Relaxed structures: CaLaIrZn

In CaLaIrZn, a fraction x of the La atoms was replaced by Y. Every composition used one cell of 16 atoms with 4 of these sites, and the atoms and the lattice relaxed.

CaLaIrZn (C2), relaxed in r2SCAN:
{"group": "C2", "cell": {"a": 4.181, "b": 11.381, "c": 4.135, "beta": 90.02}, "sites": [["Ca", "2a", 0, 0.0005, 0], ["Ir", "2a", 0, 0.7178, 0], ["La", "2b", 0, 0.2803, 0.5], ["Zn", "2b", 0, 0.5796, 0.5]]}

CaLaIrZn (C2), relaxed in PBEsol:
{"group": "C2", "cell": {"a": 4.114, "b": 11.25, "c": 4.099, "beta": 90.02}, "sites": [["Ca", "2a", 0, 0.0001, 0], ["Ir", "2a", 0, 0.7197, 0], ["La", "2b", 0, 0.2802, 0.5], ["Zn", "2b", 0, 0.5782, 0.5]]}

CaLaIrZn (C2), relaxed in HSE06:
{"group": "C2", "cell": {"a": 4.193, "b": 11.508, "c": 4.136, "beta": 90.02}, "sites": [["Ca", "2a", 0, 0.9988, 0], ["Ir", "2a", 0, 0.7193, 0], ["La", "2b", 0, 0.2791, 0.5], ["Zn", "2b", 0, 0.581, 0.5]]}

Ca4La3YIr4Zn4 (C2), relaxed in PBEsol:
{"group": "C2", "cell": {"a": 9.135, "b": 11.189, "c": 8.152, "beta": 116.47}, "sites": [["Ca", "4c", 0.2484, 0.7501, 0.8764], ["Ca", "4c", 0.249, 0.2484, 0.6269], ["Ir", "4c", 0.2494, 0.47, 0.3708], ["Ir", "4c", 0.2497, 0.4696, 0.8788], ["La", "2b", 0, 0.5304, 0.5], ["La", "4c", 0.0001, 0.0306, 0.2484], ["Y", "2a", 0, 0.5308, 0], ["Zn", "2a", 0, 0.824, 0], ["Zn", "2b", 0, 0.828, 0.5], ["Zn", "4c", 0.0011, 0.331, 0.2447]]}

Ca4La3YIr4Zn4 (C2), relaxed in HSE06:
{"group": "C2", "cell": {"a": 9.219, "b": 11.469, "c": 8.305, "beta": 116.74}, "sites": [["Ca", "4c", 0.2478, 0.7486, 0.8764], ["Ca", "4c", 0.2498, 0.2466, 0.6277], ["Ir", "4c", 0.2485, 0.4699, 0.3695], ["Ir", "4c", 0.2487, 0.4697, 0.8789], ["La", "2b", 0, 0.5289, 0.5], ["La", "4c", 0.0009, 0.0297, 0.7522], ["Y", "2a", 0, 0.529, 0], ["Zn", "2a", 0, 0.8283, 0], ["Zn", "2b", 0, 0.8314, 0.5], ["Zn", "4c", 0.0012, 0.3331, 0.2449]]}

Ca2LaYIr2Zn2 (C2), relaxed in PBEsol:
{"group": "C2", "cell": {"a": 9.101, "b": 11.129, "c": 8.084, "beta": 116.32}, "sites": [["Ca", "2a", 0, 0.5002, 0], ["Ca", "2b", 0, 0.4973, 0.5], ["Ca", "4c", 0.0029, 0.9981, 0.2468], ["Ir", "2a", 0, 0.2192, 0], ["Ir", "2b", 0, 0.2202, 0.5], ["Ir", "4c", 0.0002, 0.7198, 0.7583], ["La", "4c", 0.2496, 0.2808, 0.373], ["Y", "4c", 0.2497, 0.2812, 0.8763], ["Zn", "4c", 0.2487, 0.0809, 0.6305], ["Zn", "4c", 0.2488, 0.5772, 0.8805]]}

Ca2LaYIr2Zn2 (C2), relaxed in HSE06:
{"group": "C2", "cell": {"a": 9.161, "b": 11.442, "c": 8.228, "beta": 116.64}, "sites": [["Ca", "2a", 0, 0.4988, 0], ["Ca", "2b", 0, 0.4951, 0.5], ["Ca", "4c", 0.0029, 0.9955, 0.2458], ["Ir", "2a", 0, 0.2205, 0], ["Ir", "2b", 0, 0.2207, 0.5], ["Ir", "4c", 0.0001, 0.7199, 0.2404], ["La", "4c", 0.2486, 0.2795, 0.3721], ["Y", "4c", 0.2499, 0.7797, 0.1233], ["Zn", "4c", 0.2482, 0.0836, 0.63], ["Zn", "4c", 0.2489, 0.5807, 0.8804]]}

Ca4LaY3Ir4Zn4 (C2), relaxed in PBEsol:
{"group": "C2", "cell": {"a": 9.069, "b": 11.076, "c": 8.004, "beta": 116.17}, "sites": [["Ca", "4c", 0.2481, 0.7469, 0.1265], ["Ca", "4c", 0.2485, 0.2483, 0.3766], ["Ir", "4c", 0.25, 0.9699, 0.8705], ["Ir", "4c", 0.25, 0.4694, 0.6206], ["La", "2a", 0, 0.0314, 0], ["Y", "2b", 0, 0.0318, 0.5], ["Y", "4c", 0.0003, 0.5311, 0.7483], ["Zn", "2a", 0, 0.3341, 0], ["Zn", "2b", 0, 0.3304, 0.5], ["Zn", "4c", 0.0014, 0.8269, 0.7443]]}

Ca4LaY3Ir4Zn4 (C2), relaxed in HSE06:
{"group": "C2", "cell": {"a": 9.11, "b": 11.409, "c": 8.146, "beta": 116.54}, "sites": [["Ca", "4c", 0.2473, 0.7442, 0.1268], ["Ca", "4c", 0.2492, 0.2459, 0.3775], ["Ir", "4c", 0.2487, 0.4707, 0.1296], ["Ir", "4c", 0.2491, 0.4704, 0.6194], ["La", "2a", 0, 0.0301, 0], ["Y", "2b", 0, 0.0304, 0.5], ["Y", "4c", 0.0001, 0.5294, 0.7479], ["Zn", "2a", 0, 0.3357, 0], ["Zn", "2b", 0, 0.333, 0.5], ["Zn", "4c", 0.0018, 0.8312, 0.7446]]}

CaYIrZn (C2), relaxed in r2SCAN:
{"group": "C2", "cell": {"a": 4.027, "b": 11.162, "c": 4.078, "beta": 90.01}, "sites": [["Ca", "2a", 0, 0.0034, 0], ["Ir", "2a", 0, 0.2814, 0], ["Y", "2b", 0, 0.7188, 0.5], ["Zn", "2b", 0, 0.4182, 0.5]]}

CaYIrZn (started in C2), relaxed in PBEsol:
{"group": "Amm2", "cell": {"a": 4.061, "b": 3.963, "c": 11.036}, "sites": [["Ca", "2a", 0, 0, 0.9968], ["Ir", "2a", 0, 0, 0.7195], ["Y", "2b", 0.5, 0, 0.2816], ["Zn", "2b", 0.5, 0, 0.5803]]}

CaYIrZn (started in C2), relaxed in HSE06:
{"group": "Amm2", "cell": {"a": 4.059, "b": 4.033, "c": 11.368}, "sites": [["Ca", "2a", 0, 0, 0.994], ["Ir", "2a", 0, 0, 0.7206], ["Y", "2b", 0.5, 0, 0.28], ["Zn", "2b", 0.5, 0, 0.5836]]}
